Trigonal Li2RhScO4 from first principles

This crystal was derived from Li2RhAlO4 (P-3m1; itself made from AgRhO2 by substitution) by replacing Al by Sc.

Structure relaxed by PBEsol in the program Quantum ESPRESSO. Also run on that structure: G0W0@PBE (VASP) and the hybrid HSE06 (VASP). Relaxed separately: the machine-learned potential MACE-MPA-0.

Computing times, on virtual CPUs of a shared server
Method | k-points | One run
PBEsol (Quantum ESPRESSO) | 9×9×2 | 88 s on 2 CPUs
SCAN (VASP) | 9×9×2 | not given
HSE06 (VASP) | 5×5×1 | not given
G0W0@PBE (VASP) | 4×4×1 | not given
MACE-MPA-0 | n/a | under 1 s on 1 CPU
One run is the wall time to compute the 8-atom cell from scratch, at fixed geometry with those k-points, plus any analysis of its bands, orbitals and charges, which differs between methods.

A machine-learned potential finds that this structure, once disturbed, distorts and gains at least 123 meV per atom. The G0W0@PBE gap is rough, as its k-mesh is coarse. The HSE06 k-mesh misses a band edge, which was reached by a step of 0.25 eV along the PBEsol bands. In PBEsol, the conduction edge lies off the points of symmetry and was only roughly located, which at times puts the electron mass 10% or more off.

The crystal is trigonal, P-3m1 (No. 164), with a = 3.164 Å, c = 11.044 Å. Its sites are Li 2d (1/3, 2/3, 0.2445); O 2d (1/3, 2/3, 0.0847), 2d (1/3, 2/3, 0.4041); Sc 1b (0, 0, 1/2); Rh 1a (0, 0, 0). Sc has 6 O at 2.11 Å; Rh has 6 O at 2.05 Å.

Band gap (eV): PBEsol gives 1.01, G0W0@PBE gives 2.23, HSE06 gives 2.94
Formation energy (eV/atom): PBEsol gives −2.016, MACE-MPA-0 gives −2.091
Volume per atom (Å³): PBEsol gives 11.97, MACE-MPA-0 gives 12.64
Harmonic-mean electron mass (m_e): PBEsol gives 1.010

In PBEsol the gap is indirect; the valence edge is mainly Rh d and O p.

At 0 K, MACE-MPA-0 finds it unstable, with imaginary vibration at the zone centre (down to 111i cm⁻¹).